Relaxed structures: Cu2ZnGeSe4

The amount of Mn in Cu2ZnGeSe4 was varied, by putting it in place of one Cu atom (site 1 of 2) in cells of 40 and 16 atoms. In each cell the atoms and the lattice relaxed.

Mn substituting for Cu (site 1 of 2) in Cu2ZnGeSe4 (I-4), 10% Mn, spin-polarized, relaxed in LDA:
{"group": "I-4", "cell": {"a": 12.342, "c": 10.969}, "sites": [["Cu", "2d", 0, 0.5, 0.75], ["Cu", "8g", 0.0989, 0.7988, 0.2502], ["Cu", "8g", 0.1008, 0.2994, 0.5003], ["Ge", "2b", 0, 0, 0.5], ["Ge", "8g", 0.1003, 0.3023, 0.0005], ["Mn", "2a", 0, 0, 0], ["Se", "8g", 0.0447, 0.6479, 0.626], ["Se", "8g", 0.0474, 0.1534, 0.3752], ["Se", "8g", 0.0524, 0.1483, 0.8716], ["Se", "8g", 0.054, 0.6518, 0.1256], ["Se", "8g", 0.2464, 0.2472, 0.6264], ["Zn", "2c", 0, 0.5, 0.25], ["Zn", "8g", 0.1021, 0.7995, 0.7478]]}

Mn substituting for Cu (site 1 of 2) in Cu2ZnGeSe4 (I-4), 25% Mn, spin-polarized, relaxed in LDA:
16
Lattice="-2.7731 2.7743 -5.5072 -2.7731 2.7743 5.5072 5.5489 5.5515 0" pbc="T T T"
Mn -2.773 2.774 -5.478
Ge 0.001 5.55 -5.497
Se -1.393 4.102 -4.058
Se 1.396 6.998 -4.058
Se -1.328 1.381 -1.415
Se 1.33 4.16 -1.396
Se -1.327 6.94 -1.396
Se 1.33 9.719 -1.415
Ge -2.773 2.774 -0.005
Cu 0.001 5.55 -0.03
Se -1.381 4.226 1.362
Se 1.384 6.874 1.362
Zn -0.012 2.823 2.753
Cu -2.738 5.531 2.752
Cu 2.741 5.569 2.752
Zn 0.015 8.277 2.753
